Orthorhombic CsAg2Cl3 from first principles

This crystal was modelled from CsCu2Cl3 (Cmcm) by replacing Cu by Ag.

How was it computed?
The geometry is from r2SCAN (VASP, 520 eV cutoff) under symmetry constraints. Single-point runs followed with the hybrid HSE06 (VASP). Values from PBEsol (Quantum ESPRESSO) and the machine-learned potential PET-MAD-S 1.6 follow a separate relaxation.

Computing times, on virtual CPUs of a shared server
Method | k-points | One run
r2SCAN (VASP) | 3×3×4 | not given
r2SCAN (GPAW) | 3×3×4 | 7.8 min on 8 CPUs
PBEsol (Quantum ESPRESSO) | 3×3×4 | not given
HSE06 (VASP) | 2×2×2 | not given
PET-MAD-S 1.6 | n/a | under 1 s on 1 CPU
One run is the wall time to compute the 12-atom cell from scratch, at fixed geometry with those k-points, plus any analysis of its bands, orbitals and charges, which differs between methods.

What does the calculation predict?
Property | Method and value
Band gap (eV) | r2SCAN gives 2.81, HSE06 gives 3.76, PBEsol gives 2.33
Formation energy (eV/atom) | r2SCAN gives −1.155, PBEsol gives −0.978, PET-MAD-S 1.6 gives −1.176
Volume per atom (Å³) | r2SCAN gives 30.85, PBEsol gives 29.59, PET-MAD-S 1.6 gives 31.02
Harmonic-mean electron mass (m_e) | r2SCAN gives 0.477, PBEsol gives 0.433

In r2SCAN the gap is direct; the valence edge is mainly Cl p and Ag d.

What is known of its stability?
At 0 K, PET-MAD-S 1.6 finds a vibration that is very soft or unstable.

Where are the atoms?
The crystal is orthorhombic (Cmcm). Its primitive cell in POSCAR format:
CsAg2Cl3
1.0
-8.197 0.1772 0
2.0237 -7.9453 0
0 0 5.7159
Cl Ag Cs
6 4 2
Direct
0.1065 0.8935 0.75
0.8935 0.1065 0.25
0.5657 0.8386 0.75
0.4343 0.1614 0.25
0.1614 0.4343 0.75
0.8386 0.5657 0.25
0.8117 0.8117 0
0.1883 0.1883 0
0.1883 0.1883 0.5
0.8117 0.8117 0.5
0.7119 0.2881 0.75
0.2881 0.7119 0.25

Cs has 8 Cl at 3.56 to 3.71 Å.